Relaxed structures: NaZn2BO3F2

The crystal structure of NaZn2BO3F2 at 5 GPa was changed from R32 to C2 or R-3c. The composition was held, and the atoms and the lattice relaxed at 5 GPa within each structure's symmetry.

NaZn2BO3F2 (C2), at 5 GPa, relaxed in r2SCAN (VASP):
{"group": "C2", "cell": {"a": 8.356, "b": 4.757, "c": 5.142, "beta": 111.64}, "sites": [["B", "2b", 0, 0.5912, 0.5], ["F", "4c", 0.2259, 0.2634, 0.0489], ["Na", "2a", 0, 0.0114, 0], ["O", "2b", 0, 0.3035, 0.5], ["O", "4c", 0.104, 0.7455, 0.3964], ["Zn", "4c", 0.2087, 0.0705, 0.6746]]}

NaZn2BO3F2 (C2), at 5 GPa, relaxed in PBEsol (Quantum ESPRESSO):
{"group": "C2", "cell": {"a": 8.375, "b": 4.758, "c": 5.146, "beta": 111.69}, "sites": [["B", "2b", 0, 0.5896, 0.5], ["F", "4c", 0.2281, 0.2668, 0.0477], ["Na", "2a", 0, 0.0124, 0], ["O", "2b", 0, 0.3011, 0.5], ["O", "4c", 0.1052, 0.744, 0.3989], ["Zn", "4c", 0.2087, 0.0702, 0.6731]]}

NaZn2BO3F2 (R-3c), at 5 GPa, relaxed in r2SCAN (VASP):
{"group": "R-3c", "cell": {"a": 4.789, "c": 30.75}, "sites": [["B", "6a", 0, 0, 0.25], ["F", "12c", 0, 0, 0.1717], ["Na", "6b", 0, 0, 0], ["O", "18e", 0, 0.2866, 0.25], ["Zn", "12c", 0, 0, 0.1111]]}

NaZn2BO3F2 (R-3c), at 5 GPa, relaxed in PBEsol (Quantum ESPRESSO):
{"group": "R-3c", "cell": {"a": 4.797, "c": 30.615}, "sites": [["B", "6a", 0, 0, 0.25], ["F", "12c", 0, 0, 0.1717], ["Na", "6b", 0, 0, 0], ["O", "18e", 0, 0.2868, 0.25], ["Zn", "12c", 0, 0, 0.1109]]}
